Relaxed structures from a DFT study of Be on Ge's site in GeSi (F-43m)

They can include metastable forms and reference structures, such as a clean host or a free molecule. Learned potentials proposed many of the starting structures, and made any amorphous part.

A periodic cell (BeGe26Si27, charge -2), relaxed in r2SCAN:
54
Lattice="-8.3202 0 8.3202 0 8.3202 8.3202 -8.3202 8.3202 0" pbc="T T T"
Si -6.938 6.943 4.125
Si -9.716 9.724 4.143
Si -4.161 4.182 4.158
Ge -5.553 5.572 5.546
Ge -8.323 8.321 5.533
Ge -2.765 2.791 5.553
Si -6.922 4.15 6.922
Si -9.706 6.933 6.932
Si -4.131 6.94 6.934
Si -12.492 9.724 6.924
Si -6.93 9.712 6.931
Si -9.702 12.522 6.937
Ge -8.32 5.527 8.321
Ge -11.104 8.32 8.317
Ge -5.535 8.319 8.324
Ge -13.904 11.053 8.349
Ge -8.321 11.103 8.32
Be -8.311 16.567 8.33
Ge -11.068 13.894 8.371
Si -15.401 9.591 9.555
Si -9.622 15.382 9.612
Si -9.718 4.15 9.719
Si -12.512 6.944 9.704
Si -6.932 6.932 9.709
Si -9.708 9.712 9.711
Si -4.148 9.724 9.717
Si -12.487 12.467 9.689
Si -6.94 12.524 9.7
Ge -13.916 8.376 11.045
Ge -11.092 5.573 11.089
Ge -8.316 8.319 11.108
Ge -16.609 11.053 11.054
Ge -11.102 11.09 11.109
Ge -5.56 11.112 11.084
Ge -13.864 13.847 11.097
Ge -8.377 13.897 11.062
Ge -11.078 16.611 11.076
Si -9.705 6.941 12.513
Si -12.476 9.67 12.483
Si -6.924 9.723 12.498
Si -15.272 12.468 12.474
Si -9.681 12.467 12.492
Si -12.478 15.255 12.482
Ge -11.043 8.372 13.92
Ge -8.351 11.048 13.912
Ge -13.852 11.089 13.856
Ge -11.094 13.844 13.867
Ge -16.587 13.895 13.895
Ge -13.882 16.61 13.885
Si -12.469 12.465 15.278
Si -15.345 15.382 15.344
Si -9.549 9.576 15.414
Ge -11.051 11.047 16.612
Ge -13.894 13.897 16.586

A periodic cell (BeGe63Si64, charge -2), relaxed in r2SCAN:
128
Lattice="-11.0936 0 11.0936 0 11.0936 11.0936 -11.0936 11.0936 0" pbc="T T T"
Si -9.711 9.711 4.136
Si -12.482 12.48 4.134
Si -4.16 4.162 4.159
Si -6.936 6.938 4.158
Ge -5.548 5.55 5.546
Ge -8.329 8.331 5.539
Ge -11.099 11.096 5.535
Ge -13.861 13.863 5.539
Si -6.935 4.162 6.934
Si -9.704 6.933 6.93
Si -4.16 6.937 6.934
Si -12.484 9.707 6.928
Si -6.933 9.707 6.931
Si -15.258 12.487 6.929
Si -9.71 12.481 6.926
Si -12.485 15.26 6.931
Ge -8.327 5.543 8.327
Ge -11.095 8.32 8.318
Ge -5.54 8.331 8.326
Ge -13.871 11.097 8.317
Ge -8.32 11.098 8.319
Ge -16.648 13.863 8.327
Ge -11.095 13.872 8.318
Ge -13.859 16.653 8.328
Si -9.707 4.139 9.707
Si -12.48 6.929 9.707
Si -6.93 6.934 9.703
Si -15.26 9.708 9.705
Si -9.707 9.708 9.706
Si -4.139 9.71 9.711
Si -18.053 12.481 9.705
Si -12.484 12.485 9.704
Si -6.928 12.481 9.709
Si -15.257 15.26 9.703
Si -9.709 15.261 9.707
Si -12.479 18.056 9.709
Ge -11.094 5.536 11.094
Ge -13.87 8.32 11.093
Ge -8.319 8.319 11.094
Ge -16.653 11.096 11.089
Ge -11.095 11.098 11.094
Ge -5.536 11.096 11.098
Ge -19.452 13.832 11.127
Ge -13.87 13.872 11.094
Ge -8.319 13.872 11.093
Ge -16.644 16.64 11.101
Ge -11.095 16.656 11.093
Ge -13.836 19.45 11.131
Be -11.094 22.177 11.096
Si -20.917 12.365 12.362
Si -12.367 20.911 12.367
Si -12.48 4.138 12.479
Si -15.257 6.933 12.483
Si -9.707 6.929 12.48
Si -18.051 9.711 12.476
Si -12.482 9.708 12.481
Si -6.929 9.707 12.482
Si -15.261 12.481 12.477
Si -9.705 12.485 12.482
Si -4.136 12.481 12.482
Si -18.041 15.24 12.467
Si -12.481 15.262 12.479
Si -6.933 15.26 12.484
Si -15.245 18.037 12.467
Si -9.71 18.056 12.476
Ge -19.45 11.129 13.831
Ge -22.154 13.83 13.828
Ge -11.132 19.448 13.836
Ge -13.831 22.15 13.83
Ge -13.861 5.543 13.86
Ge -16.649 8.331 13.859
Ge -11.094 8.32 13.869
Ge -13.869 11.098 13.868
Ge -8.318 11.096 13.87
Ge -16.648 13.869 13.869
Ge -11.095 13.872 13.869
Ge -5.542 13.864 13.859
Ge -19.413 16.633 13.869
Ge -13.871 16.647 13.87
Ge -8.331 16.654 13.858
Ge -16.633 19.412 13.87
Si -18.04 12.469 15.242
Si -20.815 15.24 15.24
Si -12.469 18.035 15.244
Si -15.242 20.815 15.242
Si -12.485 6.933 15.257
Si -15.256 9.707 15.255
Si -9.706 9.707 15.258
Si -12.478 12.48 15.261
Si -6.931 12.487 15.257
Si -15.254 15.252 15.254
Si -9.704 15.259 15.255
Si -18.031 18.03 15.251
Ge -13.861 8.331 16.647
Ge -16.641 11.102 16.64
Ge -19.413 13.87 16.634
Ge -13.869 13.869 16.648
Ge -8.328 13.863 16.647
Ge -22.181 16.64 16.638
Ge -16.642 16.644 16.64
Ge -11.101 16.64 16.643
Ge -19.412 19.413 16.65
Ge -13.871 19.412 16.632
Ge -16.641 22.182 16.64
Ge -11.091 11.094 16.654
Si -15.242 12.468 18.04
Si -12.467 15.239 18.041
Si -18.028 15.253 18.028
Si -20.814 18.037 18.037
Si -15.252 18.029 18.03
Si -18.04 20.816 18.039
Si -12.479 9.71 18.051
Si -9.706 12.481 18.052
Ge -16.634 13.869 19.413
Ge -19.412 16.648 19.412
Ge -13.869 16.633 19.413
Ge -16.65 19.412 19.411
Ge -22.15 19.451 19.447
Ge -13.832 11.129 19.452
Ge -11.127 13.831 19.453
Ge -19.452 22.152 19.45
Si -15.24 15.239 20.814
Si -18.037 18.036 20.813
Si -12.362 12.363 20.918
Si -20.916 20.914 20.915
Ge -19.447 19.45 22.149
Ge -13.829 13.829 22.154
Ge -16.639 16.639 22.18

A periodic cell (BeGe26Si27, charge -2), relaxed in HSE06:
54
Lattice="-8.3202 0 8.3202 0 8.3202 8.3202 -8.3202 8.3202 0" pbc="T T T"
Ge -5.554 2.788 2.767
Si -6.937 6.943 4.13
Si -9.715 9.721 4.146
Si -4.163 4.184 4.159
Ge -2.769 2.788 5.549
Ge -5.553 5.569 5.547
Ge -8.324 8.319 5.535
Si -6.924 4.154 6.925
Si -9.708 6.936 6.933
Si -4.137 6.94 6.935
Si -12.491 9.722 6.924
Si -6.934 9.711 6.932
Si -9.705 12.514 6.935
Ge -8.319 5.534 8.32
Ge -11.103 8.321 8.318
Ge -5.537 8.319 8.323
Ge -13.899 11.057 8.345
Ge -8.319 11.104 8.32
Be -8.312 16.577 8.329
Ge -11.07 13.891 8.364
Si -15.393 9.598 9.565
Si -9.622 15.375 9.612
Si -9.715 4.155 9.715
Si -12.507 6.941 9.703
Si -6.932 6.935 9.71
Si -9.705 9.712 9.708
Si -4.149 9.72 9.716
Si -12.486 12.47 9.692
Si -6.938 12.518 9.704
Ge -13.908 8.368 11.049
Ge -11.092 5.568 11.09
Ge -8.316 8.32 11.106
Ge -16.614 11.058 11.059
Ge -11.1 11.087 11.104
Ge -13.864 13.849 11.097
Ge -8.371 13.894 11.067
Ge -11.077 16.611 11.076
Si -9.704 6.939 12.506
Si -12.477 9.678 12.484
Si -6.924 9.721 12.494
Si -15.27 12.471 12.475
Si -9.686 12.468 12.49
Si -12.479 15.258 12.482
Ge -11.048 8.363 13.914
Ge -13.857 11.088 13.861
Ge -8.345 11.052 13.907
Ge -11.092 13.849 13.866
Ge -16.594 13.891 13.894
Ge -13.883 16.612 13.886
Si -12.469 12.469 15.273
Si -15.344 15.376 15.343
Si -9.56 9.585 15.404
Ge -11.056 11.053 16.617
Ge -13.892 13.891 16.592

A periodic cell (BeGe26Si27, charge -1, net moment 1 μB), relaxed in HSE06:
54
Lattice="-8.3202 0 8.3202 0 8.3202 8.3202 -8.3202 8.3202 0" pbc="T T T"
Ge -5.551 2.789 2.77
Si -6.934 6.94 4.134
Si -9.708 9.714 4.148
Si -4.163 4.177 4.158
Ge -2.773 2.789 5.545
Ge -5.552 5.57 5.546
Ge -8.32 8.323 5.537
Si -6.926 4.152 6.928
Si -9.706 6.936 6.935
Si -4.141 6.937 6.931
Si -12.49 9.715 6.931
Si -6.933 9.708 6.932
Si -9.708 12.498 6.933
Ge -8.319 5.542 8.321
Ge -11.101 8.324 8.321
Ge -5.54 8.323 8.32
Ge -13.898 11.069 8.346
Ge -8.32 11.105 8.32
Be -8.311 16.599 8.329
Ge -11.073 13.893 8.353
Si -15.387 9.593 9.572
Si -9.617 15.344 9.609
Si -9.712 4.153 9.713
Si -12.503 6.939 9.707
Si -6.933 6.935 9.708
Si -9.706 9.708 9.708
Si -4.151 9.714 9.709
Si -12.485 12.467 9.697
Si -6.936 12.502 9.706
Ge -11.093 5.569 11.091
Ge -8.32 8.323 11.104
Ge -13.905 8.373 11.053
Ge -16.613 11.07 11.061
Ge -11.099 11.092 11.104
Ge -13.866 13.861 11.095
Ge -8.36 13.895 11.071
Ge -11.07 16.629 11.07
Si -9.708 6.936 12.502
Si -12.477 9.676 12.484
Si -6.931 9.715 12.492
Si -15.264 12.467 12.476
Si -9.691 12.465 12.489
Si -12.479 15.25 12.482
Ge -11.051 8.367 13.91
Ge -13.857 11.093 13.862
Ge -8.345 11.064 13.906
Ge -16.605 13.893 13.889
Ge -11.09 13.86 13.869
Ge -13.889 16.63 13.891
Si -12.47 12.466 15.268
Si -15.348 15.344 15.346
Si -9.565 9.58 15.397
Ge -11.057 11.064 16.617
Ge -13.889 13.894 16.603

A periodic cell (BeGe26Si27, charge -2), relaxed in DD-RSH-CAM:
54
Lattice="-8.3202 0 8.3202 0 8.3202 8.3202 -8.3202 8.3202 0" pbc="T T T"
Si -6.938 6.943 4.125
Si -9.716 9.724 4.143
Si -4.161 4.182 4.158
Ge -5.553 5.572 5.546
Ge -8.323 8.321 5.533
Ge -2.765 2.791 5.553
Si -6.922 4.15 6.922
Si -9.706 6.933 6.932
Si -4.131 6.94 6.934
Si -12.492 9.724 6.924
Si -6.93 9.712 6.931
Si -9.702 12.522 6.937
Ge -8.32 5.527 8.321
Ge -11.104 8.32 8.317
Ge -5.535 8.319 8.324
Ge -13.904 11.053 8.349
Ge -8.321 11.103 8.32
Be -8.311 16.567 8.33
Ge -11.068 13.894 8.371
Si -15.401 9.591 9.555
Si -9.622 15.382 9.612
Si -9.718 4.15 9.719
Si -12.512 6.944 9.704
Si -6.932 6.932 9.709
Si -9.708 9.712 9.711
Si -4.148 9.724 9.717
Si -12.487 12.467 9.689
Si -6.94 12.524 9.7
Ge -13.916 8.376 11.045
Ge -11.092 5.573 11.089
Ge -8.316 8.319 11.108
Ge -16.609 11.053 11.054
Ge -11.102 11.09 11.109
Ge -5.56 11.112 11.084
Ge -13.864 13.847 11.097
Ge -8.377 13.897 11.062
Ge -11.078 16.611 11.076
Si -9.705 6.941 12.513
Si -12.476 9.67 12.483
Si -6.924 9.723 12.498
Si -15.272 12.468 12.474
Si -9.681 12.467 12.492
Si -12.478 15.255 12.482
Ge -11.043 8.372 13.92
Ge -8.351 11.048 13.912
Ge -13.852 11.089 13.856
Ge -11.094 13.844 13.867
Ge -16.587 13.895 13.895
Ge -13.882 16.61 13.885
Si -12.469 12.465 15.278
Si -15.345 15.382 15.344
Si -9.549 9.576 15.414
Ge -11.051 11.047 16.612
Ge -13.894 13.897 16.586

A periodic cell (BeGe26Si27, charge -1, net moment 1 μB), relaxed in DD-RSH-CAM:
54
Lattice="-8.3202 0 8.3202 0 8.3202 8.3202 -8.3202 8.3202 0" pbc="T T T"
Ge -5.552 2.79 2.769
Si -6.934 6.94 4.131
Si -9.709 9.715 4.147
Si -4.163 4.178 4.158
Ge -2.772 2.789 5.546
Ge -5.552 5.572 5.546
Ge -8.32 8.323 5.536
Si -6.925 4.151 6.926
Si -9.705 6.936 6.935
Si -4.138 6.937 6.931
Si -12.49 9.716 6.931
Si -6.933 9.708 6.932
Si -9.707 12.501 6.933
Ge -8.319 5.54 8.321
Ge -11.102 8.324 8.322
Ge -5.538 8.322 8.32
Ge -13.9 11.067 8.348
Ge -8.32 11.105 8.32
Be -8.311 16.594 8.33
Ge -11.072 13.894 8.356
Si -15.391 9.59 9.568
Si -9.618 15.349 9.609
Si -9.713 4.152 9.714
Si -12.506 6.939 9.706
Si -6.934 6.935 9.708
Si -9.706 9.709 9.708
Si -4.15 9.715 9.71
Si -12.485 12.466 9.696
Si -6.936 12.505 9.705
Ge -11.093 5.571 11.09
Ge -8.32 8.323 11.105
Ge -13.908 8.376 11.051
Ge -16.611 11.068 11.059
Ge -11.1 11.092 11.105
Ge -13.866 13.86 11.095
Ge -8.363 13.897 11.069
Ge -11.071 16.628 11.07
Si -9.708 6.937 12.504
Si -12.477 9.673 12.484
Si -6.93 9.716 12.493
Si -15.265 12.467 12.476
Si -9.689 12.464 12.49
Si -12.479 15.25 12.482
Ge -11.048 8.37 13.913
Ge -13.856 11.093 13.861
Ge -8.347 11.062 13.908
Ge -16.602 13.894 13.89
Ge -11.09 13.859 13.869
Ge -13.889 16.628 13.891
Si -12.469 12.465 15.27
Si -15.349 15.349 15.346
Si -9.561 9.576 15.402
Ge -11.054 11.061 16.615
Ge -13.89 13.895 16.6
